Relaxed structures: CrIr3

The amount of Nb in CrIr3 was varied, by putting it in place of one Ir atom in cells of 32, 16 and 8 atoms. In each cell the atoms and the lattice relaxed.

Nb substituting for Ir in CrIr3 (Pm-3m), 4.17% Nb, spin-polarized, relaxed in PBEsol (our DFT code):
{"group": "P4/mmm", "cell": {"a": 7.579, "c": 7.562}, "sites": [["Cr", "4j", 0.2551, 0.2551, 0], ["Cr", "4k", 0.2498, 0.2498, 0.5], ["Ir", "1b", 0, 0, 0.5], ["Ir", "1c", 0.5, 0.5, 0], ["Ir", "1d", 0.5, 0.5, 0.5], ["Ir", "2e", 0, 0.5, 0.5], ["Ir", "2f", 0, 0.5, 0], ["Ir", "8s", 0, 0.2514, 0.2509], ["Ir", "8t", 0.25, 0.5, 0.2502], ["Nb", "1a", 0, 0, 0]]}

Nb substituting for Ir in CrIr3 (Pm-3m), 4.17% Nb, spin-polarized, relaxed in r2SCAN (our DFT code) (doubtful):
{"group": "P4/mmm", "cell": {"a": 7.659, "c": 7.602}, "sites": [["Cr", "4j", 0.2579, 0.2579, 0], ["Cr", "4k", 0.2493, 0.2493, 0.5], ["Ir", "1b", 0, 0, 0.5], ["Ir", "1c", 0.5, 0.5, 0], ["Ir", "1d", 0.5, 0.5, 0.5], ["Ir", "2e", 0, 0.5, 0.5], ["Ir", "2f", 0, 0.5, 0], ["Ir", "8s", 0, 0.251, 0.2492], ["Ir", "8t", 0.2499, 0.5, 0.2506], ["Nb", "1a", 0, 0, 0]]}

Nb substituting for Ir in CrIr3 (Pm-3m), 8.33% Nb, spin-polarized, relaxed in PBEsol (our DFT code):
{"group": "I4/mmm", "cell": {"a": 7.608, "c": 7.565}, "sites": [["Cr", "8h", 0.2446, 0.2446, 0.5], ["Ir", "2b", 0, 0, 0.5], ["Ir", "4c", 0, 0.5, 0], ["Ir", "16n", 0, 0.2515, 0.2507], ["Nb", "2a", 0, 0, 0]]}

Nb substituting for Ir in CrIr3 (Pm-3m), 8.33% Nb, spin-polarized, relaxed in r2SCAN (our DFT code) (doubtful):
{"group": "I4/mmm", "cell": {"a": 7.709, "c": 7.585}, "sites": [["Cr", "8h", 0.2415, 0.2415, 0.5], ["Ir", "2b", 0, 0, 0.5], ["Ir", "4c", 0, 0.5, 0], ["Ir", "16n", 0, 0.2513, 0.2486], ["Nb", "2a", 0, 0, 0]]}

Nb substituting for Ir in CrIr3 (Pm-3m), 16.7% Nb, spin-polarized, relaxed in PBEsol (our DFT code):
{"group": "I4/mmm", "cell": {"a": 5.406, "c": 7.56}, "sites": [["Cr", "4c", 0, 0.5, 0], ["Ir", "2a", 0, 0, 0], ["Ir", "8f", 0.25, 0.25, 0.25], ["Nb", "2b", 0, 0, 0.5]]}

Nb substituting for Ir in CrIr3 (Pm-3m), 16.7% Nb, spin-polarized, relaxed in LDA (VASP):
{"group": "I4/mmm", "cell": {"a": 5.385, "c": 7.541}, "sites": [["Cr", "4c", 0, 0.5, 0], ["Ir", "2a", 0, 0, 0], ["Ir", "8f", 0.25, 0.25, 0.25], ["Nb", "2b", 0, 0, 0.5]]}

Nb substituting for Ir in CrIr3 (Pm-3m), 16.7% Nb, spin-polarized, relaxed in r2SCAN (our DFT code) (doubtful):
{"group": "I4/mmm", "cell": {"a": 5.504, "c": 7.541}, "sites": [["Cr", "4c", 0, 0.5, 0], ["Ir", "2a", 0, 0, 0], ["Ir", "8f", 0.25, 0.25, 0.25], ["Nb", "2b", 0, 0, 0.5]]}
